Relaxed structures: TaSiC2

The amount of P in TaSiC2 was varied, by putting it in place of one C atom (next to 3 Si and 1 Ta) in cells of 32 and 8 atoms. In each cell the atoms and the lattice relaxed.

P substituting for C (next to 3 Si and 1 Ta) in TaSiC2 (P3m1), 6.25% P, relaxed in PBEsol (VASP):
{"group": "P3m1", "cell": {"a": 6.463, "c": 11.06}, "sites": [["C", "1a", 0, 0, 0.0177], ["C", "1a", 0, 0, 0.5007], ["C", "1c", "2/3", "1/3", 0.2672], ["C", "3d", 0.1677, 0.3354, 0.2768], ["C", "3d", 0.3338, 0.1669, 0.7261], ["C", "3d", 0.5015, 0.003, 0.4959], ["C", "3d", 0.5128, 0.0256, 0.0034], ["P", "1b", "1/3", "2/3", 0.7455], ["Si", "1a", 0, 0, 0.6769], ["Si", "1c", "2/3", "1/3", 0.4371], ["Si", "3d", 0.1661, 0.3322, 0.4463], ["Si", "3d", 0.5161, 0.0323, 0.6681], ["Ta", "1a", 0, 0, 0.2021], ["Ta", "1b", "1/3", "2/3", 0.968], ["Ta", "3d", 0.0069, 0.5034, 0.1908], ["Ta", "3d", 0.3209, 0.1604, 0.9236]]}

P substituting for C (next to 3 Si and 1 Ta) in TaSiC2 (P3m1), 25% P, relaxed in PBEsol (VASP):
8
Lattice="3.2782 0 0 -1.6391 2.839 0 0 0 11.7409" pbc="T T T"
C 0 1.893 0.31
Ta 0 1.893 2.333
C 1.639 0.946 3.212
Si 1.639 0.946 5.057
C 0 1.893 5.68
Si 0 1.893 7.562
P 0 0 8.708
Ta 0 0 11.188
